Relaxed structures: GeSi3

Hydrostatic pressure was applied to GeSi3. The atoms and the lattice relaxed at each pressure.

GeSi3 (R3m), at 0.5 GPa, relaxed in PBE (GPAW):
{"group": "R3m", "cell": {"a": 3.912, "c": 19.154}, "sites": [["Ge", "3a", 0, 0, 0.625], ["Si", "3a", 0, 0, 0.125], ["Si", "3a", 0, 0, 0.2483], ["Si", "3a", 0, 0, 0.7517]]}

GeSi3 (R3m), at 1 GPa, relaxed in PBE (GPAW):
{"group": "R3m", "cell": {"a": 3.904, "c": 19.116}, "sites": [["Ge", "3a", 0, 0, 0.375], ["Si", "3a", 0, 0, 0.2483], ["Si", "3a", 0, 0, 0.7517], ["Si", "3a", 0, 0, 0.875]]}

GeSi3 (R3m), at 1.5 GPa, relaxed in PBE (GPAW):
{"group": "R3m", "cell": {"a": 3.897, "c": 19.079}, "sites": [["Ge", "3a", 0, 0, 0.375], ["Si", "3a", 0, 0, 0.2483], ["Si", "3a", 0, 0, 0.7517], ["Si", "3a", 0, 0, 0.875]]}
